Relaxed structures: Ti4ZnGeC2

Films of Ti4ZnGeC2 with (11-20) faces were cut to different thicknesses. Each has the bulk's composition, and bare surfaces. Indices refer to the conventional cell of the ordered crystal (P-6m2). The in-plane lattice was held at the bulk's, and all atoms relaxed.

Ti4ZnGeC2 (P-6m2), relaxed in r2SCAN:
{"group": "P-6m2", "cell": {"a": 3.066, "c": 13.261}, "sites": [["C", "2i", "2/3", "1/3", 0.2544], ["Ge", "1d", "1/3", "2/3", 0.5], ["Ti", "2g", 0, 0, 0.3418], ["Ti", "2h", "1/3", "2/3", 0.1685], ["Zn", "1a", 0, 0, 0]]}

Ti4ZnGeC2 (P-6m2), relaxed in PBEsol:
{"group": "P-6m2", "cell": {"a": 3.041, "c": 13.195}, "sites": [["C", "2i", "2/3", "1/3", 0.254], ["Ge", "1d", "1/3", "2/3", 0.5], ["Ti", "2g", 0, 0, 0.3415], ["Ti", "2h", "1/3", "2/3", 0.1683], ["Zn", "1a", 0, 0, 0]]}

The (11-20) surface of Ti4ZnGeC2 (P-6m2), 4.6 Å film, relaxed in r2SCAN:
24
Lattice="13.2608 0 0 0 5.3111 0 0 0 16.041" pbc="T T F"
C 3.36 4.437 6.543
C 9.901 4.437 6.543
Ti 2.194 0.733 6.617
Ti 11.067 0.733 6.617
Ti 4.485 2.764 6.631
Ti 8.776 2.764 6.631
Ge 6.63 1.224 6.683
Zn 0 2.383 6.784
Ti 4.556 0.03 8.02
Ti 8.705 0.03 8.02
C 3.325 1.766 8.02
C 9.936 1.766 8.02
Ti 2.207 3.575 8.02
Ge 6.63 3.65 8.02
Ti 11.054 3.575 8.02
Zn 0 5.082 8.02
Zn 0 2.383 9.257
Ti 2.194 0.733 9.424
Ti 11.067 0.733 9.424
Ge 6.63 1.224 9.358
Ti 4.485 2.764 9.41
Ti 8.776 2.764 9.41
C 3.36 4.437 9.498
C 9.901 4.437 9.498

The (11-20) surface of Ti4ZnGeC2 (P-6m2), 4.6 Å film, relaxed in PBEsol:
24
Lattice="13.1952 0 0 0 5.267 0 0 0 16.041" pbc="T T F"
C 3.343 4.398 6.546
C 9.852 4.398 6.546
Ti 2.186 0.736 6.623
Ti 11.009 0.736 6.623
Ti 4.463 2.729 6.636
Ti 8.732 2.729 6.636
Ge 6.598 1.175 6.691
Zn 0 2.402 6.774
Ti 4.524 0.028 8.02
Ti 8.671 0.028 8.02
C 3.307 1.752 8.02
C 9.888 1.752 8.02
Ti 2.199 3.547 8.02
Ti 10.996 3.547 8.02
Ge 6.598 3.611 8.02
Zn 0 5.065 8.02
Zn 0 2.402 9.267
Ti 2.186 0.736 9.418
Ti 11.009 0.736 9.418
Ge 6.598 1.175 9.35
Ti 4.463 2.729 9.405
Ti 8.732 2.729 9.405
C 3.343 4.398 9.495
C 9.852 4.398 9.495

The (11-20) surface of Ti4ZnGeC2 (P-6m2), 6.1 Å film, relaxed in r2SCAN:
32
Lattice="13.2608 0 0 0 5.3111 0 0 0 17.5614" pbc="T T F"
Ge 6.63 1.216 6.477
Ti 4.523 2.798 6.506
Ti 8.738 2.798 6.506
Ti 2.275 0.758 6.571
Ti 10.985 0.758 6.571
C 3.389 4.454 6.555
C 9.872 4.454 6.555
Zn 0 2.17 7.477
Zn 0 5.014 7.573
Ge 6.63 3.621 7.726
C 3.457 1.817 7.938
C 9.804 1.817 7.938
Ti 4.622 0.04 7.984
Ti 8.638 0.04 7.984
Ti 2.283 3.597 8.096
Ti 10.977 3.597 8.096
Ti 2.283 0.941 9.465
Ti 10.977 0.941 9.465
Ti 4.622 2.696 9.577
Ti 8.638 2.696 9.577
C 3.457 4.472 9.624
C 9.804 4.472 9.624
Ge 6.63 0.965 9.835
Zn 0 2.359 9.989
Zn 0 4.825 10.084
C 3.389 1.799 11.006
C 9.872 1.799 11.006
Ti 2.275 3.413 10.991
Ti 10.985 3.413 10.991
Ti 4.523 0.142 11.056
Ti 8.738 0.142 11.056
Ge 6.63 3.872 11.085

The (11-20) surface of Ti4ZnGeC2 (P-6m2), 6.1 Å film, relaxed in PBEsol:
32
Lattice="13.1952 0 0 0 5.267 0 0 0 17.5614" pbc="T T F"
Ti 2.245 0.767 6.559
Ti 10.95 0.767 6.559
Ti 4.485 2.781 6.563
Ti 8.71 2.781 6.563
C 3.334 4.412 6.562
C 9.861 4.412 6.562
Ge 6.598 1.166 6.768
Zn 0 2.142 7.497
Zn 0 4.964 7.557
Ge 6.598 3.665 7.761
C 3.377 1.793 7.943
C 9.818 1.793 7.943
Ti 4.526 0.03 8.031
Ti 8.669 0.03 8.031
Ti 2.229 3.56 8.093
Ti 10.966 3.56 8.093
Ti 2.229 0.927 9.469
Ti 10.966 0.927 9.469
Ti 4.526 2.663 9.53
Ti 8.669 2.663 9.53
C 3.377 4.426 9.619
C 9.818 4.426 9.619
Ge 6.598 1.032 9.801
Zn 0 2.331 10.005
Zn 0 4.776 10.064
Ge 6.598 3.799 10.793
Ti 4.485 0.148 10.999
Ti 8.71 0.148 10.999
C 3.334 1.779 11
C 9.861 1.779 11
Ti 2.245 3.401 11.003
Ti 10.95 3.401 11.003

The (11-20) surface of Ti4ZnGeC2 (P-6m2), 7.6 Å film, relaxed in r2SCAN:
40
Lattice="13.2608 0 0 0 5.3111 0 0 0 19.0819" pbc="T T F"
Ti 4.514 2.773 6.539
Ti 8.747 2.773 6.539
C 3.356 4.432 6.528
C 9.905 4.432 6.528
Ti 2.22 0.737 6.576
Ti 11.041 0.737 6.576
Ge 6.63 1.181 6.569
Zn 0 2.13 7.256
Ge 6.63 3.584 7.848
C 3.388 1.791 7.94
C 9.873 1.791 7.94
Ti 4.569 0.029 7.966
Ti 8.692 0.029 7.966
Ti 2.256 3.567 8.025
Ti 11.005 3.567 8.025
Zn 0 5.105 8.074
Ti 2.24 0.929 9.541
Ge 6.63 0.943 9.541
Ti 11.02 0.929 9.541
Ti 4.545 2.692 9.541
Ti 8.716 2.692 9.541
Zn 0 2.93 9.541
C 3.425 4.47 9.541
C 9.836 4.47 9.541
Zn 0 5.105 11.008
Ti 4.569 0.029 11.116
Ti 8.692 0.029 11.116
C 3.388 1.791 11.142
C 9.873 1.791 11.142
Ti 2.256 3.567 11.057
Ti 11.005 3.567 11.057
Ge 6.63 3.584 11.233
Zn 0 2.13 11.826
Ti 2.22 0.737 12.506
Ti 11.041 0.737 12.506
Ge 6.63 1.181 12.513
Ti 4.514 2.773 12.543
Ti 8.747 2.773 12.543
C 3.356 4.432 12.554
C 9.905 4.432 12.554

The (11-20) surface of Ti4ZnGeC2 (P-6m2), 7.6 Å film, relaxed in PBEsol:
40
Lattice="13.1952 0 0 0 5.267 0 0 0 19.0819" pbc="T T F"
C 3.342 4.395 6.542
C 9.853 4.395 6.542
Ti 2.222 0.747 6.585
Ti 10.973 0.747 6.585
Ge 6.598 1.13 6.617
Ti 4.498 2.737 6.573
Ti 8.697 2.737 6.573
Zn 0 2.128 7.266
Ge 6.598 3.557 7.891
Ti 4.534 0.027 7.986
Ti 8.661 0.027 7.986
C 3.362 1.775 7.963
C 9.833 1.775 7.963
Ti 2.242 3.539 8.026
Ti 10.953 3.539 8.026
Zn 0 5.067 8.048
Ti 2.215 0.922 9.541
Ge 6.598 0.937 9.541
Ti 10.98 0.922 9.541
Ti 4.511 2.67 9.541
Ti 8.684 2.67 9.541
Zn 0 2.937 9.541
C 3.387 4.431 9.541
C 9.808 4.431 9.541
Zn 0 5.067 11.034
Ti 4.534 0.027 11.096
Ti 8.661 0.027 11.096
C 3.362 1.775 11.119
C 9.833 1.775 11.119
Ti 2.242 3.539 11.056
Ti 10.953 3.539 11.056
Ge 6.598 3.557 11.191
Zn 0 2.128 11.816
Ti 2.222 0.747 12.497
Ti 10.973 0.747 12.497
Ge 6.598 1.13 12.465
Ti 4.498 2.737 12.509
Ti 8.697 2.737 12.509
C 3.342 4.395 12.54
C 9.853 4.395 12.54
